CaAlCl6 (Fm-3m)

CaAlCl6 was built from CaAlF6 (Fm-3m) by replacing F by Cl.

We optimised the atoms and lattice with plane-wave r2SCAN in VASP, keeping the symmetry. We then ran the hybrid HSE06 (VASP) on the result. For comparison we relaxed it with PBEsol (GPAW) and the machine-learned potential PET-MAD-S 1.6.

Computing times, on virtual CPUs of a shared Intel Xeon server
Method | k-points | One run
r2SCAN (VASP) | 7×7×7 | not given
r2SCAN (GPAW) | 7×7×7 | 6.7 min on 8 CPUs
PBEsol (GPAW) | 7×7×7 | 2.2 min on 2 CPUs
r2SCAN+D4 (VASP) | 7×7×7 | not given
HSE06 (VASP) | 6×6×6 | not given
HSE03 (VASP) | 6×6×6 | not given
PET-MAD-S 1.6 | n/a | under 1 s on 1 CPU
One run is the wall time to compute the 8-atom cell from scratch, at fixed geometry with those k-points, plus any analysis of its bands, orbitals and charges, which differs between methods. HSE06 (VASP) takes its exact exchange from every second k-point along each axis. HSE03 (VASP) takes its exact exchange from every second k-point along each axis.

A machine-learned potential finds that this structure, once disturbed, distorts and gains at least 40 meV per atom. HSE06 tends to make a metal's bands too wide and its moments too large, so a GGA is often nearer to measurement. The density of states is a broadened average over interpolated bands, and can be 20% or more from the value at the Fermi level itself.

Property | r2SCAN | HSE06 | PBEsol | PET-MAD-S 1.6
Formation energy (eV/atom) | −1.683 | n/a | −1.526 | −1.729
Volume per atom (Å³) | 31.43 | n/a | 30.88 | 31.98
Bulk modulus (GPa) | n/a | n/a | n/a | 30
Density of states at E_F (states/eV per atom) | 1.04 | 0.90 | 1.00 | n/a

It has no band gap in r2SCAN, and the states at the Fermi level are mainly Cl p. It has none in HSE06 or HSE03 either.

At 0 K, PET-MAD-S 1.6 finds a vibration that is very soft or unstable.

Cubic, Fm-3m (No. 225), with a = 10.019 Å
Cl 24e (0, 0, 0.2706)
Al 4b (0, 0, 1/2)
Ca 4a (0, 0, 0)